Monoclinic Rb2TeO2F4 from first principles

The starting structure is a calculated one from the Alexandria database (agm004564844).

We optimised the atoms and lattice with plane-wave HSE06 in our DFT code, keeping the symmetry. We then ran G0W0@r2SCAN (VASP) on the result. For comparison we relaxed it with r2SCAN (our DFT code) and the machine-learned potential SevenNet-l3i5.

Computing times, on virtual CPUs of a shared AMD EPYC server
Method | k-points | One run
HSE06 (our DFT code) | 5×5×5 | 58 s on 2 CPUs
r2SCAN (our DFT code) | 5×5×5 | 48 s on 1 CPU
r2SCAN+D4 (our DFT code) | 5×5×5 | 21 s on 1 CPU
HISS (our DFT code) | 3×3×3 | 33 s on 1 CPU
G0W0@r2SCAN (VASP) | 4×4×4 | not given
SevenNet-l3i5 | n/a | under 1 s on 1 CPU
One run is the wall time to compute the 9-atom cell from scratch, at fixed geometry with those k-points, plus any analysis of its bands, orbitals and charges, which differs between methods. Semilocal runs correct the energies, forces and stresses of HISS (our DFT code) for a coarse k-mesh, and a single run's time leaves them out.

The G0W0@r2SCAN gap is rough, as its basis and k-mesh aren't fully converged. Spin-orbit coupling is left out of the properties listed below, though the crystal holds Te.

The crystal is monoclinic, C2/m (No. 12), with a = 10.624 Å, b = 6.025 Å, c = 4.996 Å, β = 92.6°. Its sites are O 4i (0.1485, 0, 0.187); F 8j (0.4360, 0.267, 0.226); Rb 4i (0.6783, 0, 0.305); Te 2a (0, 0, 0). Te has 4 F at 1.94 and 2 O at 1.80 Å.

At 0 K, PBEsol in our DFT code finds no imaginary vibration at the zone centre.

Property | Method and value
Band gap (eV) | HSE06 gives 5.22, G0W0@r2SCAN gives 7.01, r2SCAN gives 3.89
Formation energy (eV/atom) | HSE06 gives −2.096, r2SCAN gives −2.243, SevenNet-l3i5 gives −2.089
Volume per atom (Å³) | HSE06 gives 17.75, r2SCAN gives 16.90, SevenNet-l3i5 gives 18.38
Bulk modulus (GPa) | SevenNet-l3i5 gives 16
Harmonic-mean electron mass (m_e) | r2SCAN gives 0.817
Shear modulus (GPa) | SevenNet-l3i5 gives 5
Debye temperature from elasticity (K) | SevenNet-l3i5 gives 147
Highest TO phonon at Γ (cm⁻¹) | SevenNet-l3i5 gives 793

In HSE06 the gap is direct. PBEsol in our DFT code disagrees on the Debye temperature from elasticity, giving 195 K.